Relaxed structures: MgCd3HgTe5

One point defect at a time was put into MgCd3HgTe5: Cd vacancy (site 2 of 3); Te-on-Cd antisite (site 2 of 3); Te vacancy (site 3 of 5). The perfect cell has 30 atoms. Its lattice was held, and the atoms relaxed.

A neutral Cd vacancy (site 2 of 3) in MgCd3HgTe5 (Imm2), 30-atom cell, spin-polarized, relaxed in PBE:
29
Lattice="4.6819 4.682 0 9.3639 -4.682 0 2.341 2.341 -16.4224" pbc="T T T"
Te 4.685 2.343 -14.746
Te 9.361 2.339 -14.746
Te 14.046 2.341 -14.743
Cd 9.359 0 -13.053
Cd 4.687 4.682 -13.053
Cd 9.364 4.682 -13.052
Te 7.024 0.01 -11.391
Te 11.705 0 -11.398
Te 7.022 4.672 -11.391
Mg 2.397 2.337 -9.764
Mg 11.649 2.345 -9.764
Mg 7.023 2.341 -9.706
Te 9.364 -2.341 -8.24
Te 4.681 2.228 -8.143
Te 9.364 2.454 -8.143
Cd 9.312 0.059 -6.61
Cd 4.733 4.623 -6.61
Te 2.471 -0.001 -5.081
Te 6.893 0.001 -5.081
Te 11.705 0 -4.955
Cd 7.023 2.341 -3.467
Cd 7.029 -2.268 -3.393
Cd 2.335 2.268 -3.393
Te 9.364 -2.341 -1.688
Te 4.692 2.347 -1.708
Te 9.353 2.335 -1.708
Hg 4.682 0 -0.036
Hg 9.365 0.01 -0.012
Hg 4.681 4.672 -0.012

A neutral Te-on-Cd antisite (site 2 of 3) in MgCd3HgTe5 (Imm2), 30-atom cell, relaxed in PBE:
30
Lattice="4.6819 4.682 0 9.3639 -4.682 0 2.341 2.341 -16.4224" pbc="T T T"
Hg 6.998 2.322 -16.39
Hg 11.663 2.363 -16.356
Hg 16.315 2.351 -16.376
Te 4.635 2.349 -14.744
Te 9.311 2.342 -14.71
Te 13.991 2.346 -14.693
Cd 9.344 0.012 -13.065
Cd 14.022 -0.019 -13.082
Cd 9.33 4.703 -13.112
Te 6.98 -0.006 -11.444
Te 11.694 -0.011 -11.425
Te 7.013 4.704 -11.437
Mg 6.951 2.343 -9.908
Mg 11.718 2.347 -9.861
Mg 11.605 -2.345 -9.845
Te 9.34 2.079 -8.411
Te 4.645 2.632 -8.362
Te 9.32 -2.373 -8.208
Te 5.477 0.017 -7.229
Cd 9.441 -0.086 -6.504
Cd 14.09 0.094 -6.348
Te 2.452 0.024 -4.969
Te 11.704 -0.03 -4.828
Te 7.154 0.052 -4.804
Cd 11.549 -2.464 -3.255
Cd 6.886 -2.371 -3.216
Cd 6.812 2.551 -3.239
Te 9.243 -2.316 -1.593
Te 4.534 2.339 -1.586
Te 9.217 2.335 -1.63

A neutral Te vacancy (site 3 of 5) in MgCd3HgTe5 (Imm2), 30-atom cell, relaxed in PBE:
29
Lattice="4.6819 4.682 0 9.3639 -4.682 0 2.341 2.341 -16.4224" pbc="T T T"
Hg 11.739 -2.227 -16.341
Hg 6.989 2.227 -16.341
Hg 11.705 2.341 -16.293
Te 14.085 2.287 -14.681
Te 9.324 2.395 -14.681
Te 4.682 2.341 -14.65
Cd 9.364 0 -13.126
Cd 5.582 4.645 -13.031
Cd 8.464 4.719 -13.031
Te 6.784 -0.04 -11.679
Te 11.944 0.04 -11.679
Mg 11.705 2.341 -10.094
Mg 11.7 -1.822 -9.71
Mg 7.028 1.822 -9.71
Te 9.328 -2.338 -8.363
Te 9.4 2.338 -8.363
Te 4.682 2.341 -8.288
Cd 4.633 -0.04 -6.599
Cd 9.364 0 -6.635
Cd 4.73 4.722 -6.599
Te 7.011 0.003 -5.004
Te 11.717 -0.003 -5.004
Te 2.341 0 -4.924
Cd 7.023 -2.341 -3.312
Cd 6.972 2.309 -3.249
Cd 2.391 2.373 -3.249
Te 9.365 -2.295 -1.67
Te 9.363 2.295 -1.67
Te 4.682 2.341 -1.565
